Relaxed structures: Li2BeSiSe4

The amount of Zn in Li2BeSiSe4 was varied, by putting it in place of one Li atom (site 1 of 2) in cells of 64, 40 and 16 atoms. In each cell the atoms and the lattice relaxed.

Li2BeSiSe4 (I-4), relaxed in r2SCAN:
{"group": "I-4", "cell": {"a": 5.797, "c": 10.021}, "sites": [["Be", "2b", 0, 0, 0.5], ["Li", "2a", 0, 0, 0], ["Li", "2d", 0, 0.5, 0.75], ["Se", "8g", 0.2081, 0.2504, 0.3788], ["Si", "2c", 0, 0.5, 0.25]]}

Li2BeSiSe4 (I-4), relaxed in PBEsol:
{"group": "I-4", "cell": {"a": 5.784, "c": 9.886}, "sites": [["Be", "2b", 0, 0, 0.5], ["Li", "2a", 0, 0, 0], ["Li", "2d", 0, 0.5, 0.75], ["Se", "8g", 0.2094, 0.2491, 0.38], ["Si", "2c", 0, 0.5, 0.25]]}

Li2BeSiSe4 (I-4), relaxed in HSE06:
{"group": "I-4", "cell": {"a": 5.783, "c": 10.032}, "sites": [["Be", "2b", 0, 0, 0.5], ["Li", "2a", 0, 0, 0], ["Li", "2d", 0, 0.5, 0.75], ["Se", "8g", 0.2078, 0.2501, 0.3789], ["Si", "2c", 0, 0.5, 0.25]]}

Zn substituting for Li (site 1 of 2) in Li2BeSiSe4 (I-4), 6.25% Zn, relaxed in r2SCAN:
{"group": "I-4", "cell": {"a": 11.525, "c": 20.251}, "sites": [["Be", "2c", 0, 0.5, 0.25], ["Be", "2d", 0, 0.5, 0.75], ["Be", "4e", 0, 0, 0.2523], ["Be", "8g", 0.2488, 0.2491, 0.998], ["Li", "2b", 0, 0, 0.5], ["Li", "4f", 0, 0.5, 0.5014], ["Li", "8g", 0.0014, 0.2501, 0.6246], ["Li", "8g", 0.0024, 0.7468, 0.1269], ["Li", "8g", 0.248, 0.2493, 0.2502], ["Se", "8g", 0.1048, 0.6245, 0.3107], ["Se", "8g", 0.1049, 0.6261, 0.8107], ["Se", "8g", 0.1053, 0.1242, 0.3125], ["Se", "8g", 0.107, 0.1228, 0.8088], ["Se", "8g", 0.1239, 0.8603, 0.9385], ["Se", "8g", 0.1254, 0.3567, 0.4398], ["Se", "8g", 0.1257, 0.3542, 0.9385], ["Se", "8g", 0.128, 0.8527, 0.44], ["Si", "8g", 0.0005, 0.7493, 0.3758], ["Si", "8g", 0.0038, 0.2485, 0.8731], ["Zn", "2a", 0, 0, 0]]}

Zn substituting for Li (site 1 of 2) in Li2BeSiSe4 (I-4), 6.25% Zn, relaxed in PBEsol:
{"group": "I-4", "cell": {"a": 11.484, "c": 20.017}, "sites": [["Be", "2c", 0, 0.5, 0.25], ["Be", "2d", 0, 0.5, 0.75], ["Be", "4e", 0, 0, 0.2527], ["Be", "8g", 0.2479, 0.7519, 0.0018], ["Li", "2b", 0, 0, 0.5], ["Li", "4f", 0, 0.5, 0.5019], ["Li", "8g", 0.0015, 0.2503, 0.6242], ["Li", "8g", 0.0028, 0.7465, 0.1275], ["Li", "8g", 0.2478, 0.2491, 0.2503], ["Se", "8g", 0.1053, 0.6241, 0.3101], ["Se", "8g", 0.1059, 0.6253, 0.8102], ["Se", "8g", 0.1062, 0.1234, 0.3124], ["Se", "8g", 0.1076, 0.1221, 0.8078], ["Se", "8g", 0.1249, 0.8614, 0.9384], ["Se", "8g", 0.126, 0.3581, 0.4405], ["Se", "8g", 0.1262, 0.3543, 0.939], ["Se", "8g", 0.1289, 0.8531, 0.4408], ["Si", "8g", 0.0004, 0.7493, 0.376], ["Si", "8g", 0.0037, 0.2483, 0.8728], ["Zn", "2a", 0, 0, 0]]}

Zn substituting for Li (site 1 of 2) in Li2BeSiSe4 (I-4), 6.25% Zn, relaxed in HSE06:
{"group": "I-4", "cell": {"a": 11.505, "c": 20.246}, "sites": [["Be", "2c", 0, 0.5, 0.25], ["Be", "2d", 0, 0.5, 0.75], ["Be", "4e", 0, 0, 0.2521], ["Be", "8g", 0.2489, 0.2493, 0.9981], ["Li", "2b", 0, 0, 0.5], ["Li", "4f", 0, 0.5, 0.5012], ["Li", "8g", 0.0012, 0.25, 0.6246], ["Li", "8g", 0.0025, 0.7465, 0.127], ["Li", "8g", 0.2481, 0.2494, 0.2502], ["Se", "8g", 0.1045, 0.6245, 0.3106], ["Se", "8g", 0.1048, 0.6258, 0.8107], ["Se", "8g", 0.1051, 0.1241, 0.3123], ["Se", "8g", 0.1067, 0.1228, 0.8089], ["Se", "8g", 0.1246, 0.8593, 0.9383], ["Se", "8g", 0.1255, 0.3564, 0.4398], ["Se", "8g", 0.1256, 0.3541, 0.9387], ["Se", "8g", 0.1279, 0.8528, 0.44], ["Si", "8g", 0.0004, 0.7495, 0.3757], ["Si", "8g", 0.0036, 0.2488, 0.8731], ["Zn", "2a", 0, 0, 0]]}

Zn substituting for Li (site 1 of 2) in Li2BeSiSe4 (I-4), 10% Zn, relaxed in r2SCAN:
{"group": "I-4", "cell": {"a": 12.839, "c": 10.225}, "sites": [["Be", "2b", 0, 0, 0.5], ["Be", "8g", 0.1003, 0.7015, 0.0032], ["Li", "2d", 0, 0.5, 0.75], ["Li", "8g", 0.0983, 0.6977, 0.5026], ["Li", "8g", 0.0987, 0.2034, 0.2521], ["Se", "8g", 0.0341, 0.3565, 0.1209], ["Se", "8g", 0.0437, 0.8386, 0.877], ["Se", "8g", 0.0556, 0.864, 0.3811], ["Se", "8g", 0.0691, 0.3435, 0.6235], ["Se", "8g", 0.2343, 0.7569, 0.1215], ["Si", "2c", 0, 0.5, 0.25], ["Si", "8g", 0.1034, 0.198, 0.7472], ["Zn", "2a", 0, 0, 0]]}

Zn substituting for Li (site 1 of 2) in Li2BeSiSe4 (I-4), 10% Zn, relaxed in PBEsol:
{"group": "I-4", "cell": {"a": 12.789, "c": 10.119}, "sites": [["Be", "2b", 0, 0, 0.5], ["Be", "8g", 0.0998, 0.7021, 0.0026], ["Li", "2d", 0, 0.5, 0.75], ["Li", "8g", 0.0979, 0.6975, 0.5031], ["Li", "8g", 0.0989, 0.2037, 0.2528], ["Se", "8g", 0.0345, 0.3558, 0.12], ["Se", "8g", 0.0446, 0.8387, 0.8769], ["Se", "8g", 0.0547, 0.8635, 0.3825], ["Se", "8g", 0.0692, 0.3447, 0.6227], ["Se", "8g", 0.2346, 0.7565, 0.1199], ["Si", "2c", 0, 0.5, 0.25], ["Si", "8g", 0.1034, 0.198, 0.747], ["Zn", "2a", 0, 0, 0]]}

Zn substituting for Li (site 1 of 2) in Li2BeSiSe4 (I-4), 10% Zn, relaxed in HSE06:
{"group": "I-4", "cell": {"a": 12.819, "c": 10.191}, "sites": [["Be", "2b", 0, 0, 0.5], ["Be", "8g", 0.1002, 0.7014, 0.0028], ["Li", "2d", 0, 0.5, 0.75], ["Li", "8g", 0.0985, 0.2039, 0.2525], ["Li", "8g", 0.0986, 0.6978, 0.5023], ["Se", "8g", 0.034, 0.3566, 0.1202], ["Se", "8g", 0.0439, 0.8377, 0.8763], ["Se", "8g", 0.0562, 0.8642, 0.3816], ["Se", "8g", 0.0689, 0.343, 0.6229], ["Se", "8g", 0.2341, 0.7571, 0.121], ["Si", "2c", 0, 0.5, 0.25], ["Si", "8g", 0.1033, 0.1981, 0.7474], ["Zn", "2a", 0, 0, 0]]}

Zn substituting for Li (site 1 of 2) in Li2BeSiSe4 (I-4), 25% Zn, relaxed in r2SCAN:
16
Lattice="-2.8228 2.8392 -5.2711 2.8228 -2.8392 -5.2711 -5.6744 -5.7072 0" pbc="T T T"
Be -2.837 -2.854 -10.424
Li -2.827 -5.671 -7.915
Si -5.664 -2.892 -7.905
Si -0.011 -2.815 -7.905
Li -2.848 -0.036 -7.915
Se -4.427 -4.321 -6.574
Se -1.247 -1.386 -6.574
Be 0 0 -5.371
Li -2.837 -2.854 -5.282
Se -4.319 -6.984 -4.029
Se -1.421 -4.463 -3.953
Se -4.253 -1.244 -3.953
Se -1.355 1.277 -4.029
Se -4.089 -4.234 -1.246
Se -1.585 -1.473 -1.246
Zn 0 0 -0.016

Zn substituting for Li (site 1 of 2) in Li2BeSiSe4 (I-4), 25% Zn, relaxed in PBEsol:
16
Lattice="-2.8078 2.8213 -5.2263 2.8078 -2.8213 -5.2263 -5.6521 -5.679 0" pbc="T T T"
Be -2.826 -2.84 -10.342
Li -2.817 -5.634 -7.851
Li -2.835 -0.045 -7.851
Si -5.643 -2.879 -7.838
Si -0.009 -2.8 -7.838
Se -4.404 -4.306 -6.507
Se -1.248 -1.373 -6.507
Be 0 0 -5.317
Li -2.826 -2.84 -5.245
Se -4.315 -6.953 -3.992
Se -1.338 1.274 -3.992
Se -1.418 -4.432 -3.933
Se -4.234 -1.247 -3.933
Se -4.079 -4.202 -1.231
Se -1.574 -1.477 -1.231
Zn 0 0 -0.015

Zn substituting for Li (site 1 of 2) in Li2BeSiSe4 (I-4), 25% Zn, relaxed in HSE06:
16
Lattice="-2.8195 2.8443 -5.2683 2.8195 -2.8443 -5.2683 -5.6538 -5.7035 0" pbc="T T T"
Be -2.827 -2.852 -10.416
Li -2.809 -5.667 -7.911
Si -5.649 -2.891 -7.897
Si -0.005 -2.813 -7.897
Li -2.845 -0.036 -7.911
Se -4.41 -4.321 -6.573
Se -1.244 -1.382 -6.573
Be 0 0 -5.371
Li -2.827 -2.852 -5.274
Se -4.305 -6.973 -4.027
Se -1.349 1.269 -4.027
Se -1.415 -4.475 -3.949
Se -4.239 -1.228 -3.949
Se -4.063 -4.226 -1.251
Se -1.591 -1.478 -1.251
Zn 0 0 -0.016
